Trigonal Hf2Nb2AlC3 from first principles

This crystal was modelled from Ta2Nb2AlC3 (P3m1; itself made from Nb4AlC3 by substitution) by replacing Ta by Hf.

We optimised the atoms and lattice with plane-wave PBE in GPAW, keeping the symmetry. For comparison we relaxed it with the machine-learned potential PET-OMAD-S.

Computing times, on virtual CPUs of a shared server
Method | k-points | One run
PBE (GPAW) | 11×11×1 | 95 s on 8 CPUs
r2SCAN (Quantum ESPRESSO) | 11×11×1 | not given
PET-OMAD-S | n/a | under 1 s on 1 CPU
One run is the wall time to compute the 16-atom cell from scratch, at fixed geometry with those k-points, plus any analysis of its bands, orbitals and charges, which differs between methods.

The density of states is a broadened average over interpolated bands, and can be 20% or more from the value at the Fermi level itself. The formation energy's elemental references include diamond-cubic C.

The crystal is trigonal (P3m1). Its primitive cell in POSCAR format:
Hf2Nb2AlC3
1.0
0 2.7872 1.6092
0 -2.7872 1.6092
24.6311 0 0
C Al Nb Hf
6 2 4 4
Direct
0.3333 0.6667 0.8968
0.6667 0.3333 0.3897
0.6667 0.3333 0.1072
0 0 0.5016
0.3333 0.6667 0.6065
0 0 0.0024
0.3333 0.6667 0.2448
0.6667 0.3333 0.7509
0 0 0.1545
0.6667 0.3333 0.9484
0.3333 0.6667 0.0548
0.6667 0.3333 0.5523
0 0 0.8454
0 0 0.3406
0 0 0.6558
0.3333 0.6667 0.4483

Formation energy (eV/atom): PBE gives −0.729, PET-OMAD-S gives −0.732
Volume per atom (Å³): PBE gives 13.81, PET-OMAD-S gives 13.52
Bulk modulus (GPa): PET-OMAD-S gives 176
Density of states within 0.4 eV of E_F (states/eV per atom): PBE gives 0.33

It has no band gap in PBE, and the states at the Fermi level are mainly Nb d and Hf d.

At 0 K, PET-OMAD-S finds no imaginary vibration in a supercell of 64 atoms.